Relaxed structures: MgCd2ZnSe4

One point defect at a time was put into MgCd2ZnSe4: Se vacancy (next to 1 Cd, 1 Mg and 2 Zn); H interstitial. The perfect cell has 32 atoms. Its lattice was held, and the atoms relaxed.

MgCd2ZnSe4 (Pm), relaxed in HSE06:
{"group": "Pm", "cell": {"a": 6.919, "b": 4.227, "c": 7.345, "beta": 90.03}, "sites": [["Cd", "1a", 0.4955, 0, 0.8296], ["Cd", "1b", 0.4975, 0.5, 0.3369], ["Mg", "1a", 0.0022, 0, 0.1673], ["Se", "1a", 0.1113, 0, 0.8249], ["Se", "1a", 0.6305, 0, 0.1648], ["Se", "1b", 0.114, 0.5, 0.3429], ["Se", "1b", 0.6437, 0.5, 0.6675], ["Zn", "1b", 0.0019, 0.5, 0.666]]}

A neutral Se vacancy (next to 1 Cd, 1 Mg and 2 Zn) in MgCd2ZnSe4 (Pm), 32-atom cell, relaxed in HSE06:
31
Lattice="-6.9172 0 -7.3432 6.9217 0 -7.3474 6.9194 -8.4537 -0.0021" pbc="T T T"
Se 4.39 -4.229 -13.464
Mg -0.05 0 -13.446
Cd 3.468 -6.385 -12.227
Se 0.894 -2.116 -12.219
Cd 3.615 -2.09 -12.142
Zn 6.862 -5.853 -10.053
Zn -0.057 -2.6 -10.051
Se 4.51 -6.326 -9.783
Se -2.409 -2.128 -9.781
Se 4.359 -1.898 -9.653
Se 0.831 -4.347 -8.631
Cd 3.533 -4.147 -8.632
Se 7.751 -4.107 -8.633
Cd -3.416 0 -8.527
Cd 2.398 0 -8.355
Mg 0.254 0 -6.25
Se 4.33 0 -6.212
Mg 6.957 -4.251 -6.129
Mg 0.038 -4.203 -6.127
Se 4.387 -4.224 -6.118
Se -2.367 0 -6.142
Se 0.892 -6.338 -4.874
Cd 3.466 -2.069 -4.882
Cd 3.612 -6.364 -4.796
Se 7.719 -6.344 -4.797
Se 0.799 -2.11 -4.795
Zn 6.832 -6.449 -2.437
Zn -0.088 -2.005 -2.435
Se 4.356 -6.556 -2.308
Cd 3.53 -4.307 -1.286
Se 0.846 0 -1.239

A neutral Se vacancy (next to 1 Cd, 1 Mg and 2 Zn) in MgCd2ZnSe4 (Pm), 32-atom cell, relaxed in PBEsol:
31
Lattice="-6.8525 0 -7.2835 6.859 0 -7.2897 6.8558 -8.3735 -0.0031" pbc="T T T"
Se 4.337 -4.196 -13.36
Mg -0.075 0 -13.338
Cd 3.439 -6.334 -12.119
Se 0.902 -2.078 -12.099
Cd 3.592 -2.072 -12.04
Zn 6.834 -5.836 -9.942
Zn -0.022 -2.538 -9.939
Se 4.488 -6.278 -9.703
Se -2.368 -2.096 -9.7
Se 4.311 -1.854 -9.56
Se 0.829 -4.319 -8.571
Cd 3.504 -4.113 -8.578
Se 7.685 -4.055 -8.574
Cd -3.399 0 -8.456
Cd 2.351 0 -8.373
Mg 0.27 0 -6.233
Se 4.235 0 -6.222
Mg 0.047 -4.172 -6.065
Se 4.334 -4.178 -6.074
Mg 6.902 -4.202 -6.068
Se -2.344 0 -6.092
Se 0.898 -6.295 -4.813
Cd 3.589 -6.301 -4.753
Cd 3.436 -2.039 -4.833
Se 7.647 -6.294 -4.743
Se 0.791 -2.08 -4.74
Zn 6.763 -6.386 -2.42
Zn -0.093 -1.987 -2.417
Se 4.308 -6.52 -2.274
Cd 3.5 -4.26 -1.291
Se 0.825 0 -1.241

A neutral Se vacancy (next to 1 Cd, 1 Mg and 2 Zn) in MgCd2ZnSe4 (Pm), 32-atom cell, relaxed in r2SCAN:
31
Lattice="-6.9078 0 -7.3167 6.9139 0 -7.3224 6.9109 -8.4256 -0.0028" pbc="T T T"
Se 4.387 -4.217 -13.417
Mg -0.057 0 -13.397
Cd 3.466 -6.37 -12.179
Se 0.896 -2.104 -12.168
Cd 3.614 -2.083 -12.093
Zn 6.867 -5.834 -10.015
Zn -0.044 -2.592 -10.012
Se 4.529 -6.311 -9.746
Se -2.382 -2.115 -9.743
Se 4.361 -1.878 -9.609
Se 0.831 -4.339 -8.607
Cd 3.53 -4.135 -8.611
Se 7.742 -4.086 -8.61
Cd -3.427 0 -8.501
Cd 2.358 0 -8.349
Mg 0.25 0 -6.229
Se 4.315 0 -6.214
Mg 0.04 -4.192 -6.103
Se 4.384 -4.208 -6.098
Mg 6.951 -4.233 -6.105
Se -2.363 0 -6.124
Cd 3.463 -2.056 -4.859
Se 0.893 -6.321 -4.849
Cd 3.611 -6.343 -4.773
Se 7.708 -6.324 -4.774
Se 0.797 -2.101 -4.771
Zn 6.817 -6.427 -2.433
Zn -0.093 -1.999 -2.43
Se 4.358 -6.547 -2.289
Cd 3.527 -4.291 -1.291
Se 0.834 0 -1.243

A neutral H interstitial in MgCd2ZnSe4 (Pm), 32-atom cell, spin-polarized, relaxed in HSE06:
33
Lattice="-6.9172 0 -7.3432 6.9217 0 -7.3474 6.9194 -8.4537 -0.0021" pbc="T T T"
Mg 6.901 -8.399 -13.485
Se 4.393 -4.155 -13.449
Cd 3.423 -6.281 -12.26
Cd 3.378 -2.04 -12.261
Se 0.732 -2.082 -12.215
Zn 6.902 -6.464 -9.855
Se 4.395 -2.015 -9.85
Se 4.444 -6.297 -9.834
Se -2.522 -2.101 -9.811
Zn -0.034 -2.136 -9.836
H 7.402 -3.183 -9.157
Cd 3.456 -4.161 -8.654
Se 0.729 -0.068 -8.684
Cd 3.424 -8.402 -8.638
Cd 10.291 -8.388 -8.631
Se 0.784 -4.174 -8.637
Se 7.872 -4.742 -8.354
Se 4.333 -8.396 -6.176
Mg 6.901 -8.371 -6.194
Se 11.256 -8.389 -6.181
Se 4.325 -4.163 -6.168
Mg 0.028 -4.161 -6.12
Mg 6.879 -4.259 -6.014
Cd 3.425 -6.286 -4.908
Se 0.777 -2.001 -4.93
Cd 3.418 -2.039 -4.907
Se 0.778 -6.298 -4.848
Se 7.701 -6.344 -4.783
Zn -0.069 -1.778 -2.61
Se 4.476 -6.332 -2.501
Zn 6.946 -6.264 -2.43
Se 7.694 -8.312 -1.271
Cd 3.545 -4.252 -1.231

A neutral H interstitial in MgCd2ZnSe4 (Pm), 32-atom cell, spin-polarized, relaxed in PBEsol:
33
Lattice="-6.8525 0 -7.2835 6.859 0 -7.2897 6.8558 -8.3735 -0.0031" pbc="T T T"
Mg 6.846 -8.316 -13.374
Se 4.347 -4.108 -13.348
Cd 3.396 -6.217 -12.162
Cd 3.347 -2.014 -12.16
Se 0.729 -2.057 -12.095
Zn 6.839 -6.412 -9.779
Se 4.413 -6.239 -9.758
Zn -0.033 -2.124 -9.755
Se 4.369 -1.999 -9.771
Se -2.488 -2.083 -9.734
H 7.312 -3.172 -9.077
Cd 3.393 -8.326 -8.577
Cd 10.188 -8.308 -8.572
Se 0.775 -4.138 -8.581
Cd 3.416 -4.125 -8.596
Se 0.719 -0.074 -8.631
Se 7.795 -4.7 -8.303
Se 4.287 -8.312 -6.132
Mg 6.848 -8.282 -6.15
Se 11.145 -8.305 -6.142
Mg 0.038 -4.121 -6.073
Se 4.273 -4.118 -6.129
Mg 6.817 -4.215 -5.959
Cd 3.394 -6.22 -4.866
Se 0.775 -1.979 -4.869
Cd 3.388 -2.014 -4.866
Se 0.775 -6.234 -4.789
Se 7.639 -6.283 -4.726
Zn -0.065 -1.756 -2.586
Se 4.448 -6.277 -2.484
Zn 6.887 -6.207 -2.407
Se 7.625 -8.24 -1.271
Cd 3.511 -4.215 -1.23

A neutral H interstitial in MgCd2ZnSe4 (Pm), 32-atom cell, spin-polarized, relaxed in r2SCAN:
33
Lattice="-6.9078 0 -7.3167 6.9139 0 -7.3224 6.9109 -8.4256 -0.0028" pbc="T T T"
Mg 6.893 -8.373 -13.434
Se 4.393 -4.139 -13.404
Cd 3.417 -6.257 -12.213
Se 0.732 -2.076 -12.163
Cd 3.374 -2.028 -12.219
Zn 6.897 -6.451 -9.816
Se 4.456 -6.278 -9.798
Se -2.504 -2.095 -9.777
Zn -0.033 -2.137 -9.801
Se 4.408 -2.007 -9.816
H 7.389 -3.149 -9.133
Se 0.725 -0.079 -8.66
Cd 3.412 -8.377 -8.617
Cd 10.272 -8.357 -8.607
Se 0.78 -4.164 -8.611
Cd 3.447 -4.147 -8.633
Se 7.858 -4.738 -8.33
Se 4.332 -8.363 -6.16
Se 11.244 -8.36 -6.162
Mg 6.893 -8.34 -6.172
Se 4.325 -4.148 -6.153
Mg 0.029 -4.15 -6.094
Mg 6.873 -4.245 -5.993
Cd 3.415 -6.261 -4.889
Se 0.773 -1.993 -4.903
Cd 3.409 -2.034 -4.889
Se 0.774 -6.279 -4.82
Se 7.691 -6.324 -4.756
Zn -0.065 -1.769 -2.599
Se 4.485 -6.311 -2.493
Zn 6.937 -6.243 -2.421
Se 7.678 -8.284 -1.272
Cd 3.53 -4.237 -1.232
